Crystal record: Au8Ba2Bi3Sb (Pm)

This crystal was modelled from Li4BaBi2 (R-3m) by replacing 25% of the Bi by Sb in an ordered pattern, then replacing Li by Au.

The geometry is from PBEsol (VASP, 520 eV cutoff) under symmetry constraints. Single-point runs followed with TASK (VASP). Values from the machine-learned potential PET-MAD-S 1.6 follow a separate relaxation.

Computing times, on virtual CPUs of a shared Intel Xeon server
Method | k-points | One run
PBEsol (VASP) | 6×4×3 | 3.1 min on 6 CPUs
r2SCAN (VASP) | 6×4×3 | 4.4 min on 8 CPUs
TASK (VASP) | 6×4×3 | 3.1 min on 8 CPUs
HSE06 (VASP) | 3×2×2 | 12 min on 16 CPUs
PET-MAD-S 1.6 | n/a | under 1 s on 1 CPU
One run is the wall time to compute the 14-atom cell from scratch, at fixed geometry with those k-points, plus any analysis of its bands, orbitals and charges, which differs between methods.

A machine-learned potential finds that this structure, once disturbed, distorts and gains at least 9 meV per atom. TASK is a meta-GGA for band gaps, whose exchange depends strongly on the kinetic energy density, with LDA correlation. The density of states is a broadened average over interpolated bands, and can be 20% or more from the value at the Fermi level itself.

Property | PBEsol | PET-MAD-S 1.6 | TASK
Formation energy (eV/atom) | −0.289 | −0.316 | n/a
Volume per atom (Å³) | 24.41 | 26.01 | n/a
Bulk modulus (GPa) | n/a | 50 | n/a
Density of states within 0.4 eV of E_F (states/eV per atom) | 0.32 | n/a | 0.26

It has no band gap in PBEsol.

At 0 K, PET-MAD-S 1.6 finds a vibration that is very soft or unstable.

data_Au8Ba2Bi3Sb
_symmetry_space_group_name_H-M 'Pm'
_symmetry_Int_Tables_number 6
_cell_length_a 8.392
_cell_length_b 4.854
_cell_length_c 9.253
_cell_angle_alpha 90
_cell_angle_beta 114.97
_cell_angle_gamma 90
loop_
_atom_site_label
_atom_site_fract_x
_atom_site_fract_y
_atom_site_fract_z
Au1 0.3265 0.5 0.5811
Au2 0.8125 0 0.585
Au3 0.6728 0.5 0.4109
Au4 0.1794 0 0.416
Au5 0.531 0 0.692
Au6 0.0251 0.5 0.6704
Au7 0.4602 0 0.31
Au8 0.976 0.5 0.313
Ba1 0.0099 0 0.0078
Ba2 0.4958 0.5 0.0004
Sb1 0.2898 0.5 0.2598
Bi1 0.7815 0 0.2529
Bi2 0.7241 0.5 0.7539
Bi3 0.2155 0 0.7468